Relaxed structures: YTaO4

In YTaO4, every Y atom was replaced by Al or Sc. Each began in the structure of YTaO4, and the atoms and the lattice relaxed within its symmetry.

AlTaO4 (P21), relaxed in PBEsol (VASP):
{"group": "P2_1", "cell": {"a": 4.897, "b": 4.736, "c": 5.115, "beta": 97.05}, "sites": [["Al", "2a", 0.2453, 0.0089, 0.9391], ["O", "2a", 0.0512, 0.1983, 0.633], ["O", "2a", 0.0864, 0.2853, 0.1287], ["O", "2a", 0.4017, 0.7839, 0.6771], ["O", "2a", 0.4616, 0.7711, 0.1922], ["Ta", "2a", 0.2784, 0.4526, 0.4592]]}
